Relaxed structures: CoWP

Shear strain was applied to CoWP between [100] and [010]. The strain is the decrease of the right angle between them, in hundredths of a radian. Indices refer to the conventional cell of the ordered crystal (Pnma). Only the atoms relaxed in the strained cells.

CoWP (Pnma), relaxed in PBE (VASP):
{"group": "Pnma", "cell": {"a": 5.786, "b": 3.754, "c": 6.747}, "sites": [["Co", "4c", 0.1407, 0.75, 0.9303], ["P", "4c", 0.2323, 0.25, 0.1209], ["W", "4c", 0.0323, 0.75, 0.3313]]}

CoWP (Pnma), +1.5% shear strain between [100] and [010], relaxed in PBE (VASP):
{"group": "P2_1/c", "cell": {"a": 3.754, "b": 6.747, "c": 5.786, "beta": 90.86}, "sites": [["Co", "4e", 0.2486, 0.5697, 0.6408], ["P", "4e", 0.2504, 0.6208, 0.2678], ["W", "4e", 0.2505, 0.1688, 0.5322]]}

CoWP (Pnma), +3% shear strain between [100] and [010], relaxed in PBE (VASP):
{"group": "P2_1/c", "cell": {"a": 3.754, "b": 6.747, "c": 5.787, "beta": 91.72}, "sites": [["Co", "4e", 0.247, 0.5699, 0.6412], ["P", "4e", 0.2508, 0.6205, 0.2681], ["W", "4e", 0.251, 0.1689, 0.5319]]}

CoWP (Pnma), +4.5% shear strain between [100] and [010], relaxed in PBE (VASP):
{"group": "P2_1/c", "cell": {"a": 3.755, "b": 6.747, "c": 5.787, "beta": 92.58}, "sites": [["Co", "4e", 0.2453, 0.5701, 0.6419], ["P", "4e", 0.2513, 0.62, 0.2687], ["W", "4e", 0.2515, 0.1691, 0.5315]]}
